Relaxed structures: SrClI

In SrClI, every Sr atom was replaced by Ba or Pb. Each began in the structure of SrClI, and the atoms and the lattice relaxed within its symmetry.

BaClI (F-43m), unstable to distortion according to a learned potential, relaxed in PBEsol (VASP):
{"group": "F-43m", "cell": {"a": 7.797}, "sites": [["Ba", "4a", 0, 0, 0], ["Cl", "4d", 0.25, 0.25, 0.75], ["I", "4c", 0.25, 0.25, 0.25]]}

PbClI (F-43m), unstable to distortion according to a learned potential, relaxed in PBEsol (VASP):
{"group": "F-43m", "cell": {"a": 7.396}, "sites": [["Cl", "4d", 0.25, 0.25, 0.75], ["I", "4c", 0.25, 0.25, 0.25], ["Pb", "4a", 0, 0, 0]]}

BaClI (F-43m), held on the lattice of SrClI, relaxed in PBEsol (VASP):
{"group": "F-43m", "cell": {"a": 7.474}, "sites": [["Ba", "4a", 0, 0, 0], ["Cl", "4d", 0.25, 0.25, 0.75], ["I", "4c", 0.25, 0.25, 0.25]]}
